Relaxed structures: MgAu

Films of MgAu with (110) faces were cut to different thicknesses. Each has the bulk's composition, and bare surfaces. The in-plane lattice was held at the bulk's, and all atoms relaxed.

The (110) surface of MgAu (Pm-3m), 4.6 Å film, relaxed in PBEsol (GPAW):
4
Lattice="3.2608 0 0 0 4.6114 0 0 0 15.3023" pbc="T T F"
Mg 0 2.306 6.411
Au 1.63 0 6.629
Au 1.63 2.306 8.673
Mg 0 0 8.892

The (110) surface of MgAu (Pm-3m), 6.9 Å film, relaxed in PBEsol (GPAW):
6
Lattice="3.2608 0 0 0 4.6114 0 0 0 17.6045" pbc="T T F"
Mg 0 2.306 6.466
Au 1.63 0 6.608
Mg 0 0 8.802
Au 1.63 2.306 8.802
Au 1.63 0 10.996
Mg 0 2.306 11.139

The (110) surface of MgAu (Pm-3m), 9.2 Å film, relaxed in PBEsol (GPAW):
8
Lattice="3.2608 0 0 0 4.6114 0 0 0 19.9068" pbc="T T F"
Mg 0 2.306 6.401
Au 1.63 0 6.621
Au 1.63 2.306 8.735
Mg 0 0 8.857
Mg 0 2.306 11.05
Au 1.63 0 11.171
Au 1.63 2.306 13.286
Mg 0 0 13.506

The (110) surface of MgAu (Pm-3m), 11.5 Å film, relaxed in PBEsol (GPAW):
10
Lattice="3.2608 0 0 0 4.6114 0 0 0 22.2091" pbc="T T F"
Mg 0 2.306 6.431
Au 1.63 0 6.596
Mg 0 0 8.818
Au 1.63 2.306 8.784
Au 1.63 0 11.105
Mg 0 2.306 11.105
Mg 0 0 13.391
Au 1.63 2.306 13.425
Au 1.63 0 15.613
Mg 0 2.306 15.778
